Computed properties of Ce2Co2Si5Ge (Amm2)

This crystal was derived from CeCoGe3 (I4mm) by replacing 83.3% of the Ge by Si in an ordered pattern.

How was it computed?
We optimised the atoms and lattice with plane-wave r2SCAN, keeping the symmetry. For comparison we relaxed it with the hybrid HSE06, PBEsol and the machine-learned potential SevenNet-l3i5.

Computing times, on virtual CPUs of a shared AMD EPYC server
Method | k-points | One run
r2SCAN | 6×6×5 | 2.6 min on 1 CPU
PBEsol | 6×6×5 | 77 s on 1 CPU
HSE06 | 6×6×5 | 3.2 min on 16 CPUs
SevenNet-l3i5 | n/a | under 1 s on 1 CPU
One run is the wall time to compute the 10-atom cell from scratch, at fixed geometry with those k-points, plus any analysis of its bands, orbitals and charges, which differs between methods.

The properties listed below are for a state with no moment on Co. HSE06 tends to make a metal's bands too wide and its moments too large, so a GGA is often nearer to measurement. The density of states is a broadened average over interpolated bands, and can be 20% or more from the value at the Fermi level itself.

What does the calculation predict?
Property | r2SCAN | HSE06 | PBEsol | SevenNet-l3i5
Formation energy (eV/atom) | −0.627 | −0.613 | −0.751 | −0.704
Volume per atom (Å³) | 16.19 | 15.81 | 15.90 | 16.36
Bulk modulus (GPa) | n/a | n/a | 131 | 126
Density of states within 0.4 eV of E_F (states/eV per atom) | 1.24 | 0.44 | 1.49 | n/a
Shear modulus (GPa) | n/a | n/a | 74 | 45
Debye temperature from elasticity (K) | n/a | n/a | 449 | 355

It has no band gap in r2SCAN, and the states at the Fermi level are mainly Ce f. It has none in HSE06 either.

What is known of its stability?
At 0 K, r2SCAN finds no imaginary vibration at the zone centre.

Where are the atoms?
The crystal is orthorhombic (Amm2). Its primitive cell in fractional coordinates:
a, b, c = 5.589, 5.589, 5.829 Å; α, β, γ = 90°, 90°, 62.79°
Co 0.1719 0.1719 0.5
Co 0.6672 0.6672 0
Si 0.4322 0.4322 0
Si 0.505 0.0212 0.7581
Si 0.0212 0.505 0.2419
Si 0.0212 0.505 0.7581
Si 0.505 0.0212 0.2419
Ge 0.9311 0.9311 0.5
Ce 0 0 0
Ce 0.5053 0.5053 0.5